Orthorhombic Mn2CoNi3Au2N from first principles

Mn2CoNi3Au2N was built from Mn2Ni4Au2N (I4/mmm) by replacing 25% of the Ni by Co in an ordered pattern.

Our DFT code relaxed the cell in PBEsol, with our DFT code's soft PAW datasets, plane waves to 420 eV, Gaussian smearing of 0.1 eV. That geometry also served for the hybrid HSE06 (our DFT code). A copy was also relaxed with the machine-learned potential SevenNet-l3i5.

Computing times, on virtual CPUs of a shared AMD EPYC server
Method | k-points | One run
PBEsol (our DFT code) | 8×8×8 | 2.6 min on 1 CPU
OFR2 (VASP) | 8×8×8 | not given
r2SCAN (GPAW) | 8×8×8 | not given
HSE06 (our DFT code) | 8×8×8 | 3.1 min on 16 CPUs
SevenNet-l3i5 | n/a | under 1 s on 1 CPU
PBEsol+DMFT (w2dynamics) | 8×8×8 | not given
One run is the wall time to compute the 9-atom cell from scratch, at fixed geometry with those k-points, plus any analysis of its bands, orbitals and charges, which differs between methods. DMFT's k-points and times are for primitive cells, which can have fewer atoms, and one run covers its bands and all the iterations of its loop.

The formation energy's elemental references include antiferromagnetic fcc Mn. HSE06 tends to make a metal's bands too wide and its moments too large, so a GGA is often nearer to measurement. The density of states is a broadened average over interpolated bands, and can be 20% or more from the value at the Fermi level itself. Bulk Mn2CoNi3Au2N was computed with parallel spins. At its relaxed geometry under PBEsol, the lower of two antiparallel starts ends within 15 meV per magnetic atom, so the true order is left open.

The crystal is orthorhombic, Fmm2 (No. 42), with a = 7.370 Å, b = 7.626 Å, c = 7.496 Å. Its sites are N 4a (0, 0, 0.004); Mn 8d (0.239, 0, 0.499); Co 4a (0, 0, 0.255); Ni 4a (0, 0, 0.746), 8c (0, 0.245, 0.499); Au 8b (1/4, 1/4, 0.250).

Property | PBEsol | HSE06 | SevenNet-l3i5
Formation energy (eV/atom) | −0.065 | n/a | −0.019
Spin moment per atom (μB) | 0.92 | 1.39 | n/a
Volume per atom (Å³) | 11.70 | n/a | 12.54
Bulk modulus (GPa) | n/a | n/a | 129
Density of states within 0.4 eV of E_F (states/eV per atom) | 0.75 | 0.23 | n/a

It has no band gap in PBEsol, and the states at the Fermi level are mainly Ni d and Co d. It has none in HSE06 either. Dynamical mean-field theory (PBEsol+DMFT in w2dynamics; U = 8.1 eV and J = 0.88 eV on Co d; U = 6.8 eV and J = 0.76 eV on Mn d; U = 8.9 eV and J = 0.93 eV on Ni d; a static U of 6 eV on N p) describes the paramagnet at 600 K. Such results depend on U and J, and some true Mott insulators stay metals. The paramagnet is a bad metal, in which d electrons of Mn scatter too strongly to form quasiparticles, so it has no mass enhancement. It has unscreened d moments of up to 3.5 μB.

At 0 K, SevenNet-l3i5 finds no imaginary vibration in a supercell of 72 atoms. Its PBEsol energy of mixing from Mn2Ni4Au2N and Mn2Co4Au2N in the I4/mmm structure is +4 meV/atom.